Magnetic moments of Pr2Cr3Mn9P7 (P-6)

The starting structure is that of Lu2Mn12P7 (P-6), with Lu replaced by Pr, and the Mn on one of its sites replaced by Cr.

Method
VASP relaxed the atoms and the lattice in PBE, with PBE PAW potentials (P, Cr_pv, Mn_pv, Pr_3), a 520 eV cutoff, Gaussian smearing of 0.1 eV and 3×3×7 k-points along the computed cell's own vectors. The spins are collinear and spin–orbit coupling is left out, so no moment has an orbital part. An atom's moment is the part within a sphere round it, so the atoms' moments needn't add up to the cell's. In a test, such moments on V to Ni lay typically 0.2 to 0.4 μB from measured ordered moments. In a test, a search of spin orders like the one below ended with antiparallel spins for three in four known antiferromagnets, and with parallel ones for seven in eight ferromagnets.

Computing times, on virtual CPUs of a shared Intel Xeon server
Method | k-points | Work | Runs | Total CPU time
PBE (VASP) | 3×3×7 | 1 cell of 21 atoms, relaxed | 7 | 10 h
A total includes any relaxation, mostly from another method's geometry, and further runs for band edges, spin states, other properties or references, whose cells and meshes can differ.

The 4f electrons of Pr are frozen in the core, as in Pr³⁺, so no computed moment includes theirs. By Hund's rules the free ion has 3.2 μB, from spin and orbit together, and a crystal's field can lower that. The PBE formation energy is against the pure elements, each relaxed by the same method, and has no fitted corrections. In a test on known compounds, such values lay typically 0.05 eV per atom from measured enthalpies, and over 0.18 in one case of ten. It doesn't show whether the crystal is stable against other compounds.

Results
Property | Method and value
Net spin moment of the 21-atom cell, without the 4f electrons of Pr | PBE gives 10.96 μB
Formation energy | PBE gives −0.591 eV/atom
Volume | PBE gives 13.53 Å³ per atom

In PBE the state given has antiparallel spins that don't cancel, and no gap or one of under 0.1 eV. Its spins started with sizes of 3 μB on Cr and 4 μB on Mn. The crystal was first relaxed from a start with parallel spins, and two other patterns of signs were then tried at that geometry. The first state is the one given. The nearest other had antiparallel spins that don't cancel, with a net moment of 1.64 μB for this cell, and lay 16 meV per atom of Cr or Mn above it. An order that wasn't tried may lie lower. The relaxation kept the symmetry of the atoms and their starting spins. Any distortions of under 0.02 Å were then averaged out.

Structure
The crystal is hexagonal, P-6 (No. 174), with a = 9.509 Å, c = 3.630 Å. These and the sites are of the conventional cell, and the computed one has 21 atoms.

Element | Site | Position | Spin moment in PBE, without the 4f electrons of Pr (μB)
P | 3k | 0.4512, 0.0767, 1/2 | −0.03
P | 3j | 0.2127, 0.2577, 0 | −0.05
P | 1c | 1/3, 2/3, 0 | 0.02
Cr | 3k | 0.3798, 0.2861, 1/2 | 1.26
Mn | 3j | 0.2850, 0.0441, 0 | 1.56
Mn | 3j | 0.0601, 0.5479, 0 | −1.91
Mn | 3k | 0.2057, 0.4390, 1/2 | 2.75
Pr | 1e | 2/3, 1/3, 0 | 0.01
Pr | 1b | 0, 0, 1/2 | −0.03